Relaxed structures: Ir

In pure Ir, one Ir atom in 27 was replaced by Cr or Ta. All runs used one cell of 27 atoms, in which the atoms and the lattice relaxed.

Ir (Fm-3m), relaxed in HSE03:
{"group": "Fm-3m", "cell": {"a": 3.827}, "sites": [["Ir", "4a", 0, 0, 0]]}

Cr substituting for Ir in Ir (Fm-3m), 1 in 27, relaxed in r2SCAN:
{"group": "Fm-3m", "cell": {"a": 11.506}, "sites": [["Cr", "4a", 0, 0, 0], ["Ir", "24e", 0, 0, 0.3334], ["Ir", "32f", 0.1671, 0.1671, 0.3329], ["Ir", "48h", 0, 0.1639, 0.1639]]}

Cr substituting for Ir in Ir (Fm-3m), 1 in 27, relaxed in PBEsol:
{"group": "Fm-3m", "cell": {"a": 11.463}, "sites": [["Cr", "4a", 0, 0, 0], ["Ir", "24e", 0, 0, 0.3333], ["Ir", "32f", 0.167, 0.167, 0.333], ["Ir", "48h", 0, 0.1641, 0.1641]]}

Cr substituting for Ir in Ir (Fm-3m), 1 in 27, relaxed in HSE06:
{"group": "Fm-3m", "cell": {"a": 11.445}, "sites": [["Cr", "4a", 0, 0, 0], ["Ir", "24e", 0, 0, 0.3335], ["Ir", "32f", 0.1672, 0.1672, 0.3328], ["Ir", "48h", 0, 0.1635, 0.1635]]}

Cr substituting for Ir in Ir (Fm-3m), 1 in 27, relaxed in HSE03:
{"group": "Fm-3m", "cell": {"a": 11.454}, "sites": [["Cr", "4a", 0, 0, 0], ["Ir", "24e", 0, 0, 0.3334], ["Ir", "32f", 0.1672, 0.1672, 0.3328], ["Ir", "48h", 0, 0.1636, 0.1636]]}

Ta substituting for Ir in Ir (Fm-3m), 1 in 27, relaxed in r2SCAN:
{"group": "Fm-3m", "cell": {"a": 11.56}, "sites": [["Ir", "24e", 0, 0, 0.3333], ["Ir", "32f", 0.1671, 0.1671, 0.3329], ["Ir", "48h", 0, 0.1654, 0.1654], ["Ta", "4a", 0, 0, 0]]}

Ta substituting for Ir in Ir (Fm-3m), 1 in 27, relaxed in PBEsol:
{"group": "Fm-3m", "cell": {"a": 11.517}, "sites": [["Ir", "24e", 0, 0, 0.3333], ["Ir", "32f", 0.167, 0.167, 0.333], ["Ir", "48h", 0, 0.1656, 0.1656], ["Ta", "4a", 0, 0, 0]]}

Ta substituting for Ir in Ir (Fm-3m), 1 in 27, relaxed in HSE06:
{"group": "Fm-3m", "cell": {"a": 11.503}, "sites": [["Ir", "24e", 0, 0, 0.333], ["Ir", "32f", 0.1672, 0.1672, 0.3328], ["Ir", "48h", 0, 0.165, 0.165], ["Ta", "4a", 0, 0, 0]]}

Ta substituting for Ir in Ir (Fm-3m), 1 in 27, relaxed in HSE03:
{"group": "Fm-3m", "cell": {"a": 11.512}, "sites": [["Ir", "24e", 0, 0, 0.333], ["Ir", "32f", 0.1672, 0.1672, 0.3328], ["Ir", "48h", 0, 0.1651, 0.1651], ["Ta", "4a", 0, 0, 0]]}
